Relaxed structures: PbO

The crystal structure of PbO was changed from Cmce to P4/nmm, wurtzite or rocksalt. The composition was held, and the atoms and the lattice relaxed within each structure's symmetry.

PbO (P63mc), unstable to distortion according to a learned potential, relaxed in rev-vdW-DF2 (VASP):
{"group": "P6_3mc", "cell": {"a": 4.203, "c": 5.65}, "sites": [["O", "2b", "1/3", "2/3", 0.397], ["Pb", "2b", "1/3", "2/3", 0.979]]}

PbO (Fm-3m), unstable to distortion according to a learned potential, relaxed in rev-vdW-DF2 (VASP):
{"group": "Fm-3m", "cell": {"a": 5.223}, "sites": [["O", "4b", 0, 0, 0.5], ["Pb", "4a", 0, 0, 0]]}
